Relaxed structures: AgAlO2

Biaxial strain was applied to AgAlO2 in the (11-20) plane. Positive strain is tensile. The atoms and the rest of the lattice relaxed, so that the only stress is the imposed one.

AgAlO2 (P63/mmc), relaxed in HSE06 (VASP):
{"group": "P6_3/mmc", "cell": {"a": 2.888, "c": 12.216}, "sites": [["Ag", "2c", "1/3", "2/3", 0.25], ["Al", "2a", 0, 0, 0], ["O", "4f", "1/3", "2/3", 0.078]]}

AgAlO2 (P63/mmc), relaxed in LDA (GPAW):
{"group": "P6_3/mmc", "cell": {"a": 2.858, "c": 12.065}, "sites": [["Ag", "2c", "1/3", "2/3", 0.25], ["Al", "2a", 0, 0, 0], ["O", "4f", "1/3", "2/3", 0.0791]]}

AgAlO2 (P63/mmc), relaxed in MS0 (VASP):
{"group": "P6_3/mmc", "cell": {"a": 2.885, "c": 12.223}, "sites": [["Ag", "2c", "1/3", "2/3", 0.25], ["Al", "2a", 0, 0, 0], ["O", "4f", "1/3", "2/3", 0.0778]]}

AgAlO2 (P63/mmc), relaxed in TPSS (VASP):
{"group": "P6_3/mmc", "cell": {"a": 2.894, "c": 12.312}, "sites": [["Ag", "2c", "1/3", "2/3", 0.25], ["Al", "2a", 0, 0, 0], ["O", "4f", "1/3", "2/3", 0.0779]]}

AgAlO2 (P63/mmc), -1.2% biaxial strain in the (11-20) plane, relaxed in HSE06 (VASP):
{"group": "Cmcm", "cell": {"a": 2.907, "b": 4.942, "c": 12.07}, "sites": [["Ag", "4c", 0, 0.3324, 0.75], ["Al", "4a", 0, 0, 0], ["O", "8f", 0, 0.3332, 0.5781]]}

AgAlO2 (P63/mmc), -1.2% biaxial strain in the (11-20) plane, relaxed in PBEsol (VASP):
{"group": "Cmcm", "cell": {"a": 2.901, "b": 4.932, "c": 12.034}, "sites": [["Ag", "4c", 0, 0.3325, 0.75], ["Al", "4a", 0, 0, 0], ["O", "8f", 0, 0.3335, 0.5786]]}

AgAlO2 (P63/mmc), -1.2% biaxial strain in the (11-20) plane, relaxed in r2SCAN (VASP):
{"group": "Cmcm", "cell": {"a": 2.897, "b": 4.928, "c": 12.106}, "sites": [["Ag", "4c", 0, 0.3323, 0.75], ["Al", "4a", 0, 0, 0], ["O", "8f", 0, 0.3333, 0.5779]]}

AgAlO2 (P63/mmc), -1.2% biaxial strain in the (11-20) plane, relaxed in MS0 (VASP):
{"group": "Cmcm", "cell": {"a": 2.903, "b": 4.937, "c": 12.076}, "sites": [["Ag", "4c", 0, 0.3322, 0.75], ["Al", "4a", 0, 0, 0], ["O", "8f", 0, 0.3333, 0.578]]}

AgAlO2 (P63/mmc), -1.2% biaxial strain in the (11-20) plane, relaxed in TPSS (VASP):
{"group": "Cmcm", "cell": {"a": 2.912, "b": 4.952, "c": 12.164}, "sites": [["Ag", "4c", 0, 0.3323, 0.75], ["Al", "4a", 0, 0, 0], ["O", "8f", 0, 0.3334, 0.5779]]}

AgAlO2 (P63/mmc), -1.2% biaxial strain in the (11-20) plane, relaxed in LDA (SIESTA):
{"group": "Cmcm", "cell": {"a": 2.872, "b": 4.881, "c": 11.974}, "sites": [["Ag", "4c", 0, 0.3311, 0.75], ["Al", "4a", 0, 0, 0], ["O", "8f", 0, 0.3338, 0.5786]]}

AgAlO2 (P63/mmc), +1.2% biaxial strain in the (11-20) plane, relaxed in HSE06 (VASP):
{"group": "Cmcm", "cell": {"a": 2.872, "b": 5.062, "c": 12.363}, "sites": [["Ag", "4c", 0, 0.3345, 0.25], ["Al", "4a", 0, 0, 0], ["O", "8f", 0, 0.3339, 0.0779]]}

AgAlO2 (P63/mmc), +1.2% biaxial strain in the (11-20) plane, relaxed in PBEsol (VASP):
{"group": "Cmcm", "cell": {"a": 2.865, "b": 5.052, "c": 12.327}, "sites": [["Ag", "4c", 0, 0.3343, 0.25], ["Al", "4a", 0, 0, 0], ["O", "8f", 0, 0.3335, 0.0785]]}

AgAlO2 (P63/mmc), +1.2% biaxial strain in the (11-20) plane, relaxed in r2SCAN (VASP):
{"group": "Cmcm", "cell": {"a": 2.863, "b": 5.047, "c": 12.4}, "sites": [["Ag", "4c", 0, 0.3344, 0.25], ["Al", "4a", 0, 0, 0], ["O", "8f", 0, 0.3337, 0.0776]]}

AgAlO2 (P63/mmc), +1.2% biaxial strain in the (11-20) plane, relaxed in MS0 (VASP):
{"group": "Cmcm", "cell": {"a": 2.869, "b": 5.057, "c": 12.37}, "sites": [["Ag", "4c", 0, 0.3347, 0.25], ["Al", "4a", 0, 0, 0], ["O", "8f", 0, 0.3338, 0.0776]]}

AgAlO2 (P63/mmc), +1.2% biaxial strain in the (11-20) plane, relaxed in TPSS (VASP):
{"group": "Cmcm", "cell": {"a": 2.878, "b": 5.073, "c": 12.459}, "sites": [["Ag", "4c", 0, 0.3344, 0.25], ["Al", "4a", 0, 0, 0], ["O", "8f", 0, 0.3336, 0.0777]]}

AgAlO2 (P63/mmc), +1.2% biaxial strain in the (11-20) plane, relaxed in LDA (SIESTA):
{"group": "Cmcm", "cell": {"a": 2.837, "b": 5.0, "c": 12.265}, "sites": [["Ag", "4c", 0, 0.3342, 0.25], ["Al", "4a", 0, 0, 0], ["O", "8f", 0, 0.3332, 0.0785]]}

AgAlO2 (P63/mmc), +2.4% biaxial strain in the (11-20) plane, relaxed in HSE06 (VASP):
{"group": "Cmcm", "cell": {"a": 2.857, "b": 5.122, "c": 12.51}, "sites": [["Ag", "4c", 0, 0.336, 0.25], ["Al", "4a", 0, 0, 0], ["O", "8f", 0, 0.3348, 0.0776]]}

AgAlO2 (P63/mmc), +2.4% biaxial strain in the (11-20) plane, relaxed in PBEsol (VASP):
{"group": "Cmcm", "cell": {"a": 2.85, "b": 5.112, "c": 12.473}, "sites": [["Ag", "4c", 0, 0.3356, 0.25], ["Al", "4a", 0, 0, 0], ["O", "8f", 0, 0.334, 0.0782]]}

AgAlO2 (P63/mmc), +2.4% biaxial strain in the (11-20) plane, relaxed in r2SCAN (VASP):
{"group": "Cmcm", "cell": {"a": 2.849, "b": 5.107, "c": 12.547}, "sites": [["Ag", "4c", 0, 0.3357, 0.25], ["Al", "4a", 0, 0, 0], ["O", "8f", 0, 0.3343, 0.0774]]}

AgAlO2 (P63/mmc), +2.4% biaxial strain in the (11-20) plane, relaxed in LDA (GPAW):
{"group": "Cmcm", "cell": {"a": 2.824, "b": 5.069, "c": 12.354}, "sites": [["Ag", "4c", 0, 0.3351, 0.25], ["Al", "4a", 0, 0, 0], ["O", "8f", 0, 0.3336, 0.0788]]}

AgAlO2 (P63/mmc), +2.4% biaxial strain in the (11-20) plane, relaxed in MS0 (VASP):
{"group": "Cmcm", "cell": {"a": 2.854, "b": 5.117, "c": 12.516}, "sites": [["Ag", "4c", 0, 0.3363, 0.25], ["Al", "4a", 0, 0, 0], ["O", "8f", 0, 0.3345, 0.0774]]}

AgAlO2 (P63/mmc), +2.4% biaxial strain in the (11-20) plane, relaxed in TPSS (VASP):
{"group": "Cmcm", "cell": {"a": 2.864, "b": 5.133, "c": 12.607}, "sites": [["Ag", "4c", 0, 0.3356, 0.25], ["Al", "4a", 0, 0, 0], ["O", "8f", 0, 0.3342, 0.0775]]}

AgAlO2 (P63/mmc), +2.4% biaxial strain in the (11-20) plane, other dimensions held, relaxed in HSE06 (VASP):
{"group": "Cmcm", "cell": {"a": 2.888, "b": 5.122, "c": 12.51}, "sites": [["Ag", "4c", 0, 0.3353, 0.25], ["Al", "4a", 0, 0, 0], ["O", "8f", 0, 0.3344, 0.0774]]}

AgAlO2 (P63/mmc), +2.4% biaxial strain in the (11-20) plane, other dimensions held, relaxed in PBEsol (VASP):
{"group": "Cmcm", "cell": {"a": 2.882, "b": 5.112, "c": 12.473}, "sites": [["Ag", "4c", 0, 0.3349, 0.25], ["Al", "4a", 0, 0, 0], ["O", "8f", 0, 0.3339, 0.078]]}

AgAlO2 (P63/mmc), +2.4% biaxial strain in the (11-20) plane, other dimensions held, relaxed in r2SCAN (VASP):
{"group": "Cmcm", "cell": {"a": 2.879, "b": 5.107, "c": 12.547}, "sites": [["Ag", "4c", 0, 0.335, 0.25], ["Al", "4a", 0, 0, 0], ["O", "8f", 0, 0.3341, 0.0772]]}

AgAlO2 (P63/mmc), +2.4% biaxial strain in the (11-20) plane, other dimensions held, relaxed in MS0 (VASP):
{"group": "Cmcm", "cell": {"a": 2.885, "b": 5.117, "c": 12.516}, "sites": [["Ag", "4c", 0, 0.3354, 0.25], ["Al", "4a", 0, 0, 0], ["O", "8f", 0, 0.3343, 0.0771]]}

AgAlO2 (P63/mmc), +2.4% biaxial strain in the (11-20) plane, other dimensions held, relaxed in TPSS (VASP):
{"group": "Cmcm", "cell": {"a": 2.894, "b": 5.133, "c": 12.607}, "sites": [["Ag", "4c", 0, 0.3351, 0.25], ["Al", "4a", 0, 0, 0], ["O", "8f", 0, 0.334, 0.0773]]}

AgAlO2 (P63/mmc), +2.4% biaxial strain in the (11-20) plane, other dimensions held, relaxed in LDA (SIESTA):
{"group": "Cmcm", "cell": {"a": 2.852, "b": 5.059, "c": 12.411}, "sites": [["Ag", "4c", 0, 0.3352, 0.25], ["Al", "4a", 0, 0, 0], ["O", "8f", 0, 0.3334, 0.0781]]}
